Relaxed structures from a DFT study of B on Al's site in Y3Al5O12 (Ia-3d)

They can include metastable forms and reference structures, such as a clean host or a free molecule. Learned potentials proposed many of the starting structures, and made any amorphous part.

A periodic cell (Al19BO48Y12), relaxed in r2SCAN:
80
Lattice="6.0052 6.0052 -6.0052 6.0052 6.0052 6.0052 6.0052 -6.0052 -6.0052" pbc="T T T"
O 11.691 0.73 -10.013
Al 10.511 0.017 -8.975
O 13.267 2.43 -8.597
O 9.332 1.19 -8.365
Al 12.008 2.999 -7.512
O 8.393 3.331 -7.221
O 7.775 -0.393 -6.597
O 6.798 -4.022 -6.407
O 11.415 1.782 -6.359
O 12.593 4.231 -6.379
B 6.577 5.201 -6.275
Al 9.107 4.44 -6.061
Y 14.945 4.553 -6.066
Al 9.009 -1.507 -6
Al 5.994 -0.044 -5.983
Al 11.988 -0.017 -5.961
Y 9.005 1.463 -5.988
O 6.599 1.757 -5.634
O 7.737 5.516 -5.585
O 10.211 -0.369 -5.381
O 13.738 6.39 -5.369
O 8.46 -2.63 -4.769
O 14.387 2.652 -4.803
O 9.623 3.364 -4.789
Y 6.005 -3.125 -4.543
Al 6.075 2.992 -4.501
Y 12.006 3.002 -4.492
O 6.371 -0.61 -4.215
O 11.605 5.394 -4.232
O 12.352 0.577 -4.138
O 15.423 4.805 -3.662
O 8.635 1.226 -3.587
O 9.345 7.197 -3.631
O 4.805 2.448 -3.425
O 7.24 3.636 -3.375
O 13.201 8.378 -3.377
Al 9.008 -2.988 -3.018
Y 4.516 -0.023 -3.022
Al 7.499 -0.003 -3.007
Al 9.007 3.023 -2.977
Al 15.026 3.029 -3.038
Al 10.476 5.983 -3.021
Y 13.519 5.972 -3.032
Al 15.011 8.977 -3.004
Y 10.486 0.052 -2.886
Y 7.459 6.065 -2.911
O 13.231 3.662 -2.682
O 4.771 -2.412 -2.619
O 10.801 2.44 -2.616
O 8.619 -1.232 -2.425
O 2.671 1.23 -2.441
O 9.353 4.798 -2.38
O 6.365 0.61 -1.793
O 11.627 6.567 -1.801
O 5.606 5.364 -1.731
Y 11.964 8.803 -1.559
Y 5.991 3.027 -1.503
Al 12.04 3.065 -1.501
O 8.358 2.669 -1.206
O 3.599 3.384 -1.239
O 9.649 8.64 -1.193
O 10.012 0.342 -0.738
O 4.209 -0.349 -0.615
O 7.776 6.385 -0.568
O 11.348 4.232 -0.36
Y 2.933 1.536 -0.05
Al 5.978 0.025 0.004
Al 8.956 1.504 -0.012
Y 9.007 4.499 0.015
Al 9.005 7.516 0.019
O 11.691 10.275 0.267
O 5.379 1.808 0.358
O 6.609 4.225 0.392
O 10.212 6.379 0.621
O 9.574 2.615 1.218
Al 5.992 3.009 1.494
O 8.622 4.774 2.432
O 4.811 3.613 2.667
Al 7.537 6.022 3.021
O 6.481 5.378 4.354

A periodic cell (Al19BO48Y12, charge +2), relaxed in r2SCAN:
80
Lattice="6.0052 6.0052 -6.0052 6.0052 6.0052 6.0052 6.0052 -6.0052 -6.0052" pbc="T T T"
O 11.236 0.674 -10.464
Al 10.391 -0.002 -9
O 13.19 2.369 -8.69
O 9.305 1.223 -8.393
Al 12.008 2.999 -7.519
O 8.352 3.37 -7.205
O 7.772 -0.387 -6.622
O 11.413 1.789 -6.375
O 12.625 4.222 -6.387
O 6.814 -3.962 -6.327
B 6.549 5.194 -6.282
Al 12.026 0.026 -6.053
Al 9.005 -1.491 -6.018
Y 8.984 1.488 -6.029
Al 9.101 4.458 -6.041
Y 14.965 4.499 -5.962
O 6.6 1.738 -5.657
O 7.696 5.534 -5.566
O 10.242 -0.352 -5.445
O 13.776 6.367 -5.413
O 14.391 2.643 -4.818
O 9.626 3.358 -4.783
O 8.478 -2.549 -4.725
Y 6.014 -2.932 -4.552
Al 6.085 2.948 -4.506
Y 11.996 3.005 -4.509
O 6.38 -0.617 -4.203
O 12.39 0.578 -4.2
O 11.621 5.392 -4.24
O 8.646 1.186 -3.637
O 15.349 4.766 -3.638
O 9.34 7.191 -3.638
O 4.795 2.448 -3.432
O 7.257 3.584 -3.36
O 13.201 8.401 -3.403
Y 10.497 -0.034 -3.175
Al 9.007 -2.998 -3.004
Al 2.977 -2.949 -2.967
Y 4.49 -0.002 -3.013
Al 7.505 0 -2.974
Al 9.036 2.955 -2.971
Al 15.003 3.012 -3.015
Y 7.529 5.972 -3.006
Al 10.484 5.98 -3.039
Y 13.466 5.964 -3
O 13.205 3.636 -2.685
O 4.764 -2.369 -2.584
O 10.809 2.322 -2.597
O 2.647 1.262 -2.398
O 9.348 4.778 -2.414
O 8.698 -1.141 -2.289
O 5.642 5.485 -1.903
O 6.349 0.628 -1.798
O 11.603 6.584 -1.808
Y 11.954 8.807 -1.584
Y 5.98 2.975 -1.515
Al 12.033 3.031 -1.5
O 8.478 2.555 -1.176
O 3.625 3.404 -1.235
O 9.617 8.648 -1.218
O 7.789 6.392 -0.66
O 4.2 -0.331 -0.593
O 11.341 4.254 -0.405
Al 5.984 0.021 -0.01
Y 2.955 1.563 -0.025
Y 9.005 4.537 -0.017
Al 11.992 5.978 0.008
Al 8.999 7.506 -0.009
Al 8.958 1.586 0.214
O 10.419 0.47 0.328
O 6.597 4.242 0.299
O 11.7 10.231 0.262
O 5.403 1.808 0.359
O 10.207 6.383 0.616
O 9.567 2.794 1.293
Al 6.005 3.039 1.46
O 8.587 4.828 2.473
O 4.81 3.633 2.633
Al 7.512 6.067 3.048
O 6.384 5.446 4.363

A periodic cell (Al19BO48Y12, charge +4), relaxed in r2SCAN:
80
Lattice="6.0052 6.0052 -6.0052 6.0052 6.0052 6.0052 6.0052 -6.0052 -6.0052" pbc="T T T"
O 11.655 0.378 -10.283
Al 10.48 -0.056 -8.934
O 13.211 2.363 -8.649
O 9.389 1.206 -8.395
Al 12.042 2.944 -7.476
O 8.35 3.372 -7.235
O 7.779 -0.372 -6.605
O 6.75 -4.243 -6.408
O 11.398 1.765 -6.351
O 12.573 4.207 -6.363
Al 9.52 4.222 -6.316
Al 8.993 -1.497 -5.998
Al 6.015 -0.023 -6.001
Y 8.957 1.445 -5.975
Y 14.854 4.434 -6.039
O 6.585 1.802 -5.628
B 17.339 5.743 -5.503
O 10.208 -0.377 -5.369
O 13.799 6.365 -5.401
O 8.394 -2.64 -4.788
O 14.419 2.596 -4.797
O 9.683 3.372 -4.827
Al 6.072 3.04 -4.486
Y 12.042 2.965 -4.489
Y 5.996 -2.928 -4.429
O 6.389 -0.632 -4.198
O 12.37 0.57 -4.22
O 11.656 5.393 -4.236
O 9.332 7.158 -3.682
O 8.63 1.222 -3.615
O 15.386 4.779 -3.642
O 4.842 2.45 -3.382
O 7.292 3.689 -3.395
O 13.226 8.39 -3.365
Y 10.463 0.005 -3.084
Al 7.509 0.004 -2.979
Y 4.55 0.068 -3.043
Al 3.047 3.03 -3.011
Al 9.035 3.007 -2.997
Al 10.516 5.985 -3.037
Y 13.512 5.99 -3.008
Al 14.994 8.987 -3.003
Y 7.545 6.008 -2.8
O 10.8 2.335 -2.621
O 13.246 3.601 -2.639
O 4.753 -2.372 -2.481
O 8.647 -1.208 -2.37
O 2.703 1.27 -2.398
O 9.417 4.776 -2.36
O 6.375 0.617 -1.775
O 5.641 5.404 -1.752
O 11.631 6.595 -1.792
Al 11.994 3.041 -1.567
Y 6.066 3.001 -1.494
Y 11.978 8.87 -1.52
O 8.469 2.586 -1.195
O 3.649 3.401 -1.203
O 9.621 8.613 -1.234
O 4.21 -0.275 -0.6
O 7.809 6.365 -0.584
O 0.759 0.253 -0.488
O 10.294 0.269 -0.306
O 11.468 4.143 -0.335
Al 6.042 0.042 0.022
Y 3.156 1.59 -0.01
Y 9.026 4.48 0.024
Al 5.995 5.985 0.019
Al 9.052 7.479 -0.001
Al 9.016 1.497 0.081
O 5.419 1.816 0.383
O 6.647 4.221 0.367
O 11.472 10.333 0.383
O 10.253 6.34 0.603
O 9.677 2.62 1.271
Al 6.032 3.035 1.51
O 8.67 4.799 2.404
O 4.822 3.644 2.664
Al 7.642 6.125 2.861
Al 3.006 3 2.991
O 6.474 5.755 4.246

A periodic cell (Al19BO48Y12, charge -2), relaxed in r2SCAN:
80
Lattice="6.0052 6.0052 -6.0052 6.0052 6.0052 6.0052 6.0052 -6.0052 -6.0052" pbc="T T T"
O 11.604 0.509 -10.352
Al 10.526 -0.036 -9.065
O 13.228 2.409 -8.573
O 9.429 1.21 -8.459
Al 12.003 3.032 -7.485
O 8.458 3.35 -7.251
O 7.821 -0.362 -6.624
O 6.508 -4.351 -6.411
O 11.392 1.818 -6.366
O 12.599 4.234 -6.349
Al 9.038 -1.479 -6.014
Al 6.035 0.005 -6.002
Al 12.014 0.03 -6.001
Y 9.011 1.514 -5.983
Al 8.95 4.523 -6.041
Y 15.101 4.54 -6.018
Al 12.015 6.007 -5.975
O 6.681 1.764 -5.621
O 7.662 5.6 -5.496
O 10.241 -0.344 -5.418
B 6.74 -5.268 -5.272
O 13.775 6.387 -5.331
O 8.416 -2.567 -4.789
O 14.406 2.63 -4.767
O 9.556 3.423 -4.797
Y 6.111 -3.013 -4.483
Al 5.971 2.937 -4.492
Y 12.033 3.007 -4.486
O 6.388 -0.577 -4.212
O 12.392 0.673 -4.24
O 11.65 5.386 -4.188
O 8.636 1.238 -3.609
O 15.358 4.759 -3.553
O 9.445 7.221 -3.595
O 7.185 3.607 -3.384
O 13.247 8.402 -3.374
O 4.793 2.333 -3.304
Y 4.514 -0.003 -2.973
Al 7.531 0.009 -2.994
Al 2.991 2.967 -2.978
Al 8.973 3.027 -3.014
Al 10.532 5.996 -2.972
Y 13.528 6.028 -2.994
Y 7.53 6.108 -3.013
Y 10.547 -0.012 -2.918
O 10.764 2.452 -2.655
O 4.813 -2.387 -2.644
O 13.22 3.551 -2.58
O 8.617 -1.25 -2.443
O 2.621 1.18 -2.395
O 9.367 4.811 -2.387
O 6.4 0.59 -1.76
O 5.643 5.433 -1.807
O 11.666 6.591 -1.77
Al 11.974 2.945 -1.482
Y 6.003 3.035 -1.49
Y 11.997 9.092 -1.457
O 8.34 2.7 -1.211
O 3.618 3.36 -1.192
O 9.567 8.616 -1.249
O 9.957 0.385 -0.829
O 4.2 -0.363 -0.574
O 7.797 6.39 -0.577
O 11.437 4.199 -0.361
Al 8.943 1.513 -0.033
Y 9.038 4.521 -0.003
Al 9.018 7.53 0.01
Y 2.994 1.522 0.107
O 5.428 1.792 0.383
O 6.596 4.245 0.394
O 11.181 9.959 0.389
O 10.251 6.399 0.593
O 9.613 2.622 1.18
Al 6.015 3.011 1.525
O 8.704 4.793 2.334
O 4.757 3.562 2.613
Al 7.519 5.972 2.938
Al 3.007 3.006 3.007
Al 9.032 2.992 2.968
O 6.391 5.176 3.953

A periodic cell (Al19BO48Y12, charge -1, atomic moments summing to 0.6 μB), relaxed in r2SCAN:
80
Lattice="6.0052 6.0052 -6.0052 6.0052 6.0052 6.0052 6.0052 -6.0052 -6.0052" pbc="T T T"
O 11.66 0.52 -10.345
Al 10.525 -0.034 -9.061
O 13.209 2.388 -8.605
O 9.439 1.219 -8.466
Al 12.005 3.02 -7.483
O 8.446 3.358 -7.244
O 7.817 -0.356 -6.624
O 6.525 -4.34 -6.355
O 11.391 1.813 -6.36
O 12.606 4.226 -6.354
Al 9.026 -1.478 -6.01
Al 6.032 0.016 -6.012
Al 12.003 0.027 -5.988
Y 9.01 1.516 -5.978
Al 8.954 4.52 -6.038
Y 15.095 4.538 -6.024
Al 12.027 5.998 -5.978
O 6.673 1.767 -5.618
O 7.67 5.655 -5.484
O 10.232 -0.35 -5.409
O 13.777 6.391 -5.337
O 8.394 -2.6 -4.807
O 14.411 2.626 -4.764
O 9.55 3.432 -4.787
Y 6.069 -2.943 -4.468
Al 5.973 2.945 -4.49
Y 12.038 3.006 -4.485
O 6.382 -0.584 -4.214
O 12.396 0.667 -4.238
O 11.656 5.386 -4.192
O 8.631 1.241 -3.604
O 15.369 4.765 -3.564
O 9.411 7.204 -3.617
O 7.188 3.633 -3.382
O 13.251 8.406 -3.38
O 4.795 2.339 -3.304
Y 4.51 0.011 -2.978
Al 7.527 0.01 -2.994
Al 2.996 2.974 -2.984
Al 8.98 3.021 -3.009
Al 10.532 5.999 -2.984
Y 13.53 6.033 -2.997
Y 10.542 -0.02 -2.922
Y 7.546 6.068 -2.943
O 4.813 -2.376 -2.637
O 10.771 2.44 -2.647
O 13.229 3.545 -2.572
O 8.611 -1.255 -2.453
O 2.621 1.184 -2.371
O 9.373 4.812 -2.374
O 6.394 0.59 -1.762
O 5.647 5.439 -1.81
O 11.66 6.6 -1.779
Al 11.977 2.949 -1.485
Y 6.016 3.027 -1.491
Y 11.992 9.088 -1.466
O 9.556 8.611 -1.254
O 8.345 2.7 -1.21
O 3.629 3.367 -1.192
O 9.981 0.386 -0.81
O 4.196 -0.36 -0.566
O 7.795 6.383 -0.585
O 11.445 4.195 -0.359
Al 8.95 1.514 -0.032
Y 9.034 4.516 0.012
Al 9.017 7.526 0.011
Y 3.063 1.536 0.065
O 5.42 1.789 0.377
O 6.597 4.243 0.388
O 11.2 9.981 0.388
B 0.619 0.619 0.619
O 10.249 6.394 0.593
O 9.638 2.622 1.183
Al 6.016 3.012 1.521
O 8.704 4.794 2.34
O 4.752 3.551 2.606
Al 7.519 5.973 2.945
Al 3.001 3 3.001
Al 9.026 2.996 2.975
O 6.392 5.195 3.977

A periodic cell (Al19BO48Y12, charge +1, atomic moments summing to 0.8 μB), relaxed in r2SCAN:
80
Lattice="6.0052 6.0052 -6.0052 6.0052 6.0052 6.0052 6.0052 -6.0052 -6.0052" pbc="T T T"
O 11.68 0.735 -10.034
Al 10.493 0.012 -8.975
O 13.252 2.412 -8.605
O 9.33 1.195 -8.37
Al 12.008 2.994 -7.501
O 8.383 3.337 -7.216
O 7.771 -0.393 -6.603
O 6.8 -3.99 -6.376
O 11.407 1.78 -6.356
O 12.606 4.225 -6.376
B 6.584 5.195 -6.281
Al 9.11 4.44 -6.058
Al 9.006 -1.502 -6.007
Al 5.995 -0.035 -5.982
Al 11.987 -0.011 -5.966
Y 9 1.461 -5.988
Y 14.94 4.537 -6.049
O 6.596 1.755 -5.636
O 7.739 5.535 -5.593
O 10.21 -0.374 -5.38
O 13.745 6.389 -5.374
O 8.436 -2.633 -4.78
O 14.39 2.644 -4.799
O 9.623 3.362 -4.787
Y 5.972 -3.058 -4.488
Al 6.076 2.988 -4.502
Y 12.009 3 -4.5
O 6.368 -0.613 -4.212
O 11.613 5.39 -4.232
O 12.351 0.574 -4.143
O 15.418 4.801 -3.669
O 8.635 1.226 -3.591
O 9.347 7.194 -3.635
O 4.806 2.444 -3.423
O 7.241 3.642 -3.378
O 13.202 8.38 -3.38
Al 9.004 -2.999 -3.012
Y 4.515 -0.015 -3.019
Al 7.5 -0.001 -3.006
Al 9.007 3.015 -2.981
Al 15.029 3.023 -3.035
Al 10.484 5.981 -3.023
Y 13.51 5.977 -3.03
Al 15.002 8.984 -2.997
Y 10.477 0.032 -2.92
Y 7.486 6.038 -2.915
O 13.234 3.654 -2.674
O 4.768 -2.409 -2.603
O 10.802 2.42 -2.616
O 8.623 -1.231 -2.427
O 2.663 1.233 -2.42
O 9.365 4.792 -2.375
O 6.368 0.612 -1.793
O 11.625 6.567 -1.798
O 5.605 5.381 -1.748
Y 11.963 8.796 -1.567
Y 5.999 3.016 -1.506
Al 12.02 3.082 -1.521
O 8.363 2.666 -1.207
O 3.6 3.383 -1.235
O 9.64 8.64 -1.198
O 10.026 0.346 -0.726
O 4.222 -0.358 -0.612
O 7.773 6.384 -0.579
O 11.361 4.228 -0.358
Al 5.989 0.018 0.003
Y 3.011 1.521 -0.034
Al 8.95 1.512 -0.003
Y 8.99 4.505 0.02
Al 9.002 7.511 0.013
O 11.699 10.275 0.264
O 5.382 1.805 0.36
O 6.604 4.226 0.381
O 10.211 6.375 0.617
O 9.583 2.62 1.223
Al 5.993 3.012 1.493
O 8.623 4.778 2.43
O 4.8 3.607 2.659
Al 7.539 6.024 3.016
O 6.47 5.408 4.355

A periodic cell (Al19BO48Y12, charge +3, atomic moments summing to 0.9 μB), relaxed in r2SCAN:
80
Lattice="6.0052 6.0052 -6.0052 6.0052 6.0052 6.0052 6.0052 -6.0052 -6.0052" pbc="T T T"
O 11.704 0.327 -10.326
Al 9.016 -2.97 -9.009
Al 10.504 -0.063 -8.985
O 13.176 2.38 -8.671
O 9.413 1.195 -8.421
O 10.655 3.672 -8.234
Al 12.071 2.938 -7.445
O 8.313 3.318 -7.237
O 7.766 -0.377 -6.591
Al 9.678 4.147 -6.534
O 12.584 4.224 -6.35
O 6.79 -3.954 -6.324
O 11.454 1.741 -6.335
Al 9.005 -1.491 -5.997
Y 8.943 1.451 -5.956
Y 14.893 4.459 -6.018
O 6.576 1.787 -5.606
B 17.462 5.727 -5.611
O 10.214 -0.367 -5.367
O 13.826 6.39 -5.412
O 9.74 3.37 -4.929
O 14.403 2.611 -4.796
O 8.444 -2.593 -4.747
Y 6.041 -2.923 -4.497
Al 6.039 3.027 -4.478
Y 12.036 2.981 -4.476
O 6.362 -0.638 -4.177
O 12.369 0.548 -4.183
O 11.668 5.426 -4.238
O 9.314 7.177 -3.676
O 8.644 1.229 -3.611
O 15.376 4.778 -3.638
O 4.818 2.443 -3.355
O 7.285 3.666 -3.404
O 13.225 8.388 -3.385
Al 10.511 6.009 -3.055
Al 7.508 0.009 -2.981
Y 10.481 0.01 -3.037
Y 4.539 0.12 -3.027
Al 9.05 3.021 -3.016
Y 13.511 5.998 -3.004
Al 14.973 8.961 -2.997
Y 7.55 5.997 -2.829
O 13.232 3.654 -2.657
O 10.818 2.368 -2.613
O 8.647 -1.191 -2.358
O 2.64 1.26 -2.411
O 9.412 4.783 -2.406
O 6.384 0.636 -1.778
O 5.641 5.396 -1.768
O 11.619 6.623 -1.8
Y 6.049 2.999 -1.477
Al 12.014 3.09 -1.525
Y 11.988 8.895 -1.502
O 8.493 2.604 -1.189
O 3.616 3.387 -1.205
O 9.58 8.616 -1.242
O 4.195 -0.235 -0.603
O 7.808 6.357 -0.592
O 0.774 -0.093 -0.463
O 10.341 0.28 -0.369
O 11.38 4.248 -0.361
Al 6.031 0.073 0.027
Y 3.023 1.558 -0.029
Y 9.038 4.492 0.021
Al 5.995 5.981 0.026
Al 11.991 6.008 0
Al 9.025 7.494 0.001
Al 9.071 1.503 0.07
O 5.404 1.829 0.379
O 6.64 4.225 0.374
O 11.358 10.261 0.398
O 10.232 6.383 0.628
O 9.721 2.625 1.29
Al 6.014 3.031 1.508
O 8.698 4.783 2.407
O 4.829 3.645 2.68
Al 7.611 6.051 2.908
Al 3.016 3.013 2.99
O 6.485 5.455 4.259

A periodic cell (Al19BO48Y12), relaxed in r2SCAN:
80
Lattice="6.0052 6.0052 -6.0052 6.0052 6.0052 6.0052 6.0052 -6.0052 -6.0052" pbc="T T T"
O 11.663 0.615 -10.21
Al 10.51 0 -9.009
Al 9.005 2.99 -8.997
O 13.277 2.385 -8.618
O 9.355 1.201 -8.395
Al 12.039 3.003 -7.494
O 8.399 3.379 -7.216
O 7.743 -0.39 -6.624
O 6.614 -4.212 -6.383
O 11.428 1.773 -6.385
O 12.574 4.236 -6.319
Al 6.009 -5.994 -5.993
Al 8.981 -1.515 -6.005
Y 8.998 1.488 -6.03
Al 9.02 4.503 -5.998
Y 15 4.517 -5.982
Al 11.96 6.031 -5.974
O 6.569 1.769 -5.694
O 10.204 -0.377 -5.422
O 7.815 5.654 -5.398
O 13.748 6.396 -5.388
O 8.446 -2.69 -4.772
O 14.405 2.625 -4.796
O 9.633 3.341 -4.819
Y 6.018 -3.027 -4.49
Al 6.033 3.002 -4.519
Y 11.989 2.983 -4.497
O 6.381 -0.61 -4.224
O 12.374 0.594 -4.224
O 11.45 5.514 -4.111
O 8.634 1.221 -3.614
O 15.361 4.804 -3.618
O 9.569 7.11 -3.494
O 4.811 2.419 -3.381
O 7.27 3.62 -3.394
O 13.204 8.4 -3.355
Y 4.517 0 -3.003
Al 7.507 0 -3.003
Y 10.497 0.001 -3.004
Al 9.059 3.036 -3.029
Al 15.01 3.015 -3.015
Y 7.603 6.005 -3.004
B 10.51 6.006 -3.003
Y 13.414 6.005 -3.004
Al 9.06 8.977 -2.976
O 13.204 3.611 -2.653
O 4.81 -2.419 -2.626
O 10.799 2.378 -2.633
O 9.567 4.898 -2.513
O 8.635 -1.22 -2.394
O 2.639 1.22 -2.41
O 11.45 6.495 -1.897
O 6.38 0.61 -1.783
O 5.659 5.39 -1.802
Y 6.017 3.026 -1.516
Al 11.999 3.01 -1.502
Y 11.989 9.029 -1.511
O 8.445 2.69 -1.234
O 3.587 3.381 -1.231
O 9.633 8.669 -1.187
O 4.215 -0.371 -0.626
O 10.204 0.377 -0.584
O 7.815 6.356 -0.61
O 11.387 4.189 -0.338
Y 3.025 1.492 -0.021
Al 8.98 1.515 -0.001
Y 9.032 4.514 0.019
Al 6.009 5.994 -0.014
Al 11.96 5.979 -0.032
Al 9.02 7.507 -0.008
O 5.381 1.816 0.337
O 6.615 4.213 0.376
O 11.427 10.238 0.377
O 10.221 6.376 0.624
O 9.592 2.625 1.229
Al 5.994 2.995 1.5
O 8.644 4.785 2.408
O 4.794 3.628 2.631
Al 7.506 6.005 3.002
O 6.369 5.411 4.222

A periodic cell (Al19BO48Y12, charge +2), relaxed in r2SCAN:
80
Lattice="6.0052 6.0052 -6.0052 6.0052 6.0052 6.0052 6.0052 -6.0052 -6.0052" pbc="T T T"
O 11.637 0.628 -10.216
Al 10.518 0.001 -9.007
Al 9.014 3.01 -8.997
O 13.244 2.425 -8.597
O 9.385 1.206 -8.383
Al 12.009 3.036 -7.472
O 8.421 3.398 -7.205
O 7.747 -0.372 -6.617
O 6.608 -4.198 -6.38
O 11.422 1.771 -6.384
O 12.54 4.266 -6.257
Al 6.006 -5.978 -5.998
Al 8.998 -1.511 -5.997
Y 9.029 1.511 -6.018
Al 9.033 4.522 -5.983
Y 15.038 4.495 -5.992
Al 6.055 -0.089 -5.831
O 6.533 1.74 -5.751
O 10.21 -0.368 -5.414
O 7.8 5.654 -5.406
O 13.753 6.378 -5.391
O 8.437 -2.671 -4.765
O 14.426 2.61 -4.805
O 9.677 3.391 -4.787
Y 6.001 -3.039 -4.48
Y 12.049 2.866 -4.482
Al 6.003 2.971 -4.536
O 6.399 -0.648 -4.153
O 12.375 0.593 -4.218
O 11.394 5.634 -3.7
O 8.651 1.215 -3.644
O 15.39 4.801 -3.627
O 9.377 7.098 -3.526
O 4.791 2.387 -3.389
O 7.238 3.581 -3.412
O 13.223 8.377 -3.336
Y 4.485 0.001 -3.001
Al 7.55 0.001 -3
Y 10.509 0.001 -3.002
Al 9.026 3.006 -3.035
Y 7.446 6.005 -3.001
B 10.096 6.003 -3.007
Y 13.602 6.006 -3.002
Al 9.027 9.006 -2.969
O 13.224 3.636 -2.667
O 4.791 -2.386 -2.613
O 10.802 2.408 -2.628
O 9.376 4.911 -2.482
O 8.651 -1.214 -2.358
O 2.633 1.213 -2.392
O 11.398 6.36 -2.331
O 6.399 0.649 -1.846
O 5.631 5.38 -1.792
Y 6.001 3.042 -1.524
Al 12.015 3.038 -1.501
Y 12.05 9.149 -1.518
O 8.437 2.673 -1.238
O 3.59 3.383 -1.23
O 9.679 8.618 -1.218
O 4.262 -0.347 -0.556
O 10.21 0.37 -0.59
O 7.8 6.359 -0.598
O 11.42 4.237 -0.346
Al 6.054 0.09 -0.167
Y 2.993 1.504 -0.025
Al 8.999 1.513 -0.006
Y 8.999 4.505 0.027
Al 6.007 5.98 -0.005
Al 9.035 7.49 -0.021
O 5.414 1.771 0.349
O 6.609 4.201 0.377
O 11.422 10.242 0.382
O 10.268 6.353 0.558
O 9.595 2.625 1.232
Al 6.01 2.97 1.503
O 8.638 4.794 2.394
O 4.797 3.599 2.631
Al 7.509 6.007 3.003
Al 9.014 9.002 2.993
O 6.37 5.415 4.22

A periodic cell (Al19BO48Y12, charge +2, atomic moments summing to 1.7 μB), relaxed in r2SCAN:
80
Lattice="6.0052 6.0052 -6.0052 6.0052 6.0052 6.0052 6.0052 -6.0052 -6.0052" pbc="T T T"
O 11.651 0.625 -10.208
Al 10.512 0 -9.008
Al 9.013 3.002 -8.991
Al 15.016 3.046 -8.957
O 13.268 2.384 -8.619
O 9.37 1.2 -8.385
Al 12.026 3.013 -7.489
O 8.41 3.389 -7.209
O 7.752 -0.388 -6.626
O 6.602 -4.206 -6.394
O 11.426 1.767 -6.388
O 12.569 4.243 -6.301
Al 8.991 -1.52 -5.995
Al 5.997 -0.049 -5.972
Y 9.012 1.496 -6.026
Al 9.015 4.512 -5.982
Y 15.016 4.508 -5.985
O 6.563 1.763 -5.713
O 10.205 -0.378 -5.408
O 7.801 5.662 -5.385
O 13.757 6.394 -5.387
O 8.45 -2.71 -4.765
O 14.415 2.616 -4.803
O 9.642 3.365 -4.794
Y 6.001 -3.022 -4.499
Y 12.028 2.931 -4.497
Al 6.02 2.993 -4.523
O 6.385 -0.627 -4.212
O 12.372 0.599 -4.216
O 11.46 5.493 -4.037
O 8.631 1.206 -3.632
O 15.376 4.806 -3.627
O 9.569 7.031 -3.506
O 4.808 2.406 -3.38
O 7.262 3.621 -3.393
O 13.217 8.387 -3.347
Al 9.011 2.961 -3.055
Y 4.519 0.001 -3.004
Al 7.506 0 -3.004
Y 10.499 0.001 -3.004
Y 7.474 6.006 -3.003
B 10.52 6.002 -3.002
Y 13.552 6.006 -3.005
O 13.217 3.623 -2.66
O 4.808 -2.406 -2.627
O 10.777 2.426 -2.638
O 9.566 4.974 -2.5
O 8.631 -1.205 -2.375
O 2.642 1.214 -2.405
O 11.461 6.51 -1.967
O 6.385 0.628 -1.797
O 5.646 5.38 -1.804
Y 6.001 3.021 -1.508
Al 12.003 3.028 -1.51
Y 12.029 9.081 -1.512
O 8.449 2.71 -1.243
O 3.586 3.384 -1.236
O 9.642 8.646 -1.214
O 4.234 -0.367 -0.58
O 10.204 0.378 -0.598
O 7.802 6.348 -0.622
O 11.377 4.214 -0.362
Y 2.988 1.491 -0.074
Al 5.998 0.049 -0.038
Al 12.005 0.019 0.001
Al 8.991 1.521 -0.012
Al 6 5.987 -0.003
Al 9.015 7.499 -0.025
Y 8.992 4.513 0.072
O 5.372 1.79 0.36
O 6.601 4.206 0.388
O 11.425 10.243 0.38
O 10.238 6.372 0.579
O 9.591 2.621 1.234
Al 5.998 2.977 1.508
O 8.647 4.791 2.404
O 4.771 3.579 2.636
Al 7.508 6.005 3.002
Al 9.013 9.009 2.984
O 6.366 5.406 4.214

A periodic cell (Al19BO48Y12, charge +4), relaxed in r2SCAN:
80
Lattice="6.0052 6.0052 -6.0052 6.0052 6.0052 6.0052 6.0052 -6.0052 -6.0052" pbc="T T T"
Al 12.01 0.021 -11.985
O 11.685 0.624 -10.189
Al 10.512 0.004 -9.01
Al 9.014 2.993 -8.971
O 13.329 2.387 -8.607
O 9.353 1.193 -8.378
Al 12.038 3.004 -7.489
O 8.418 3.384 -7.183
O 7.764 -0.388 -6.595
O 6.634 -4.21 -6.409
O 11.423 1.738 -6.416
O 12.524 4.246 -6.277
Al 8.996 -1.52 -5.979
Al 5.986 -0.052 -5.963
Y 9.006 1.498 -6.008
Al 9.055 4.529 -5.987
Y 15.003 4.518 -5.955
O 6.568 1.771 -5.691
O 10.216 -0.389 -5.387
O 7.847 5.688 -5.361
O 13.692 6.373 -5.38
O 14.417 2.617 -4.817
O 9.696 3.416 -4.76
O 8.487 -2.738 -4.747
Y 6.014 -3.047 -4.494
Y 12.063 2.804 -4.52
Al 6.043 3.008 -4.513
O 6.399 -0.637 -4.224
O 12.383 0.566 -4.225
O 11.008 5.735 -4.068
O 10.009 6.723 -3.761
O 8.651 1.252 -3.66
O 15.36 4.824 -3.64
O 4.802 2.436 -3.394
O 7.294 3.643 -3.396
O 13.173 8.372 -3.32
Y 4.504 0.01 -3.051
Al 7.505 0.065 -3.059
Y 10.515 0.044 -2.966
Al 9.048 2.983 -3
Al 15.018 3.038 -3.045
Y 7.51 5.961 -2.974
Y 13.518 6.053 -2.968
Al 8.97 -2.767 -2.931
O 13.141 3.713 -2.716
O 4.822 -2.424 -2.627
O 10.806 2.37 -2.633
B 10.529 5.774 -2.586
O 2.615 1.251 -2.449
O 8.609 -1.108 -2.342
O 9.547 4.848 -2.275
O 6.379 0.672 -1.867
O 5.658 5.371 -1.813
O 11.49 6.355 -1.789
Y 6.014 3.032 -1.516
Al 12.008 3.028 -1.513
Y 12.012 9.09 -1.489
O 3.559 3.416 -1.261
O 9.621 8.637 -1.257
O 8.425 2.657 -1.222
O 4.229 -0.347 -0.67
O 10.207 0.375 -0.554
O 7.802 6.346 -0.63
O 11.382 4.158 -0.31
Al 6.008 0.07 -0.195
Y 2.987 1.508 -0.168
Al 8.96 1.495 0.015
Al 5.999 5.963 -0.01
Al 9.026 7.491 -0.031
Y 8.987 4.477 0.09
O 5.394 1.803 0.304
O 6.604 4.204 0.392
O 11.429 10.253 0.396
O 10.216 6.355 0.625
O 9.572 2.586 1.264
Al 5.976 2.974 1.504
O 8.639 4.762 2.437
O 4.755 3.605 2.637
Al 7.51 5.989 3.01
O 6.377 5.413 4.242
